Tetragonal Na4AgTl3 from first principles

The starting structure is that of NaTl (Fd-3m), with 1/4 of the Tl replaced by Ag in one ordered arrangement.

Method
Structure relaxed by PBE in the program VASP. Relaxed separately: the machine-learned potential PET-OMAD-S.

Computing times, on virtual CPUs of a shared server
Method | k-points | One run
PBE (VASP) | 7×7×5 | not given
SCAN (GPAW) | 7×7×5 | 2.5 min on 8 CPUs
PET-OMAD-S | n/a | under 1 s on 1 CPU
One run is the wall time to compute the 8-atom cell from scratch, at fixed geometry with those k-points, plus any analysis of its bands, orbitals and charges, which differs between methods.

The density of states is a broadened average over interpolated bands, and can be 20% or more from the value at the Fermi level itself.

Structure
data_Na4AgTl3
_symmetry_space_group_name_H-M 'P-4m2'
_symmetry_Int_Tables_number 115
_cell_length_a 5.281
_cell_length_b 5.281
_cell_length_c 7.557
_cell_angle_alpha 90
_cell_angle_beta 90
_cell_angle_gamma 90
loop_
_atom_site_label
_atom_site_fract_x
_atom_site_fract_y
_atom_site_fract_z
Na1 0 0 0
Na2 0.5 0 0.2637
Na3 0.5 0.5 0.5
Ag1 0 0 0.5
Tl1 0 0.5 0.2622
Tl2 0.5 0.5 0

Stability
At 0 K, local-orbital PBEsol in the program SIESTA finds no imaginary vibration at the zone centre.

Properties
Property | Method and value
Formation energy (eV/atom) | PBE gives −0.102, PET-OMAD-S gives −0.095
Volume per atom (Å³) | PBE gives 26.35, PET-OMAD-S gives 24.17
Bulk modulus (GPa) | PET-OMAD-S gives 25
Density of states at E_F (states/eV per atom) | PBE gives 0.40
Highest phonon at Γ (cm⁻¹) | PET-OMAD-S gives 187

It has no band gap in PBE, and the states at the Fermi level are mainly Tl p. With 9×9×6 k-points in place of 7×7×5, PBE gives a density of states at E_F of 0.36 states/eV per atom.